Crystal record: CsGeSb (P3m1)

This crystal was built from KGeSb (P3m1) by replacing K by Cs.

Method
The geometry is from r2SCAN (VASP, 500 eV cutoff) under symmetry constraints. Single-point runs followed with RPA@r2SCAN (VASP). Values from PBEsol (Quantum ESPRESSO) and the machine-learned potential PET-MAD-S 1.6+D3(BJ) follow a separate relaxation.

Computing times, on virtual CPUs of a shared Intel Xeon server
Method | k-points | One run
r2SCAN (VASP) | 8×8×5 | not given
r2SCAN (GPAW) | 8×8×5 | 1.7 min on 2 CPUs
PBEsol (Quantum ESPRESSO) | 8×8×5 | not given
MS2 (GPAW) | 8×8×5 | 2.1 min on 2 CPUs
RPA@r2SCAN (VASP) | n/a | not given
PET-MAD-S 1.6+D3(BJ) | n/a | under 1 s on 1 CPU
One run is the wall time to compute the 3-atom cell from scratch, at fixed geometry with those k-points, plus any analysis of its bands, orbitals and charges, which differs between methods. The RPA's time for a cell covers about twenty starts of its program, on the primitive cell and several k-meshes, which count as one run.

The RPA's numerical error is about 5 meV per atom in a crystal with a clear gap and 15 in one without, or at times three times that, so it doesn't resolve smaller differences.

Structure
The crystal is trigonal (P3m1). Its primitive cell in extended XYZ format, in Å:
3
Lattice="4.2838 0 0 -2.1419 3.7098 0 0 0 6.8577" pbc="T T T"
Cs 0 0 0.01
Ge 0 2.473 2.65
Sb 2.142 1.237 3.902

Cs has 3 Ge at 3.62 and 3 Sb at 3.86 Å.

Stability
At 0 K, PBEsol finds no imaginary vibration at the zone centre.

Properties
Property | r2SCAN | PBEsol | RPA@r2SCAN | PET-MAD-S 1.6+D3(BJ)
Formation energy (eV/atom) | −0.320 | −0.265 | −0.296 | −0.357
Volume per atom (Å³) | 36.33 | 34.58 | n/a | 35.39
Bulk modulus (GPa) | n/a | 28 | n/a | 25
Shear modulus (GPa) | n/a | 16 | n/a | 16
Debye temperature from elasticity (K) | n/a | 176 | n/a | 178
Highest TO phonon at Γ (cm⁻¹) | n/a | 202 | n/a | 195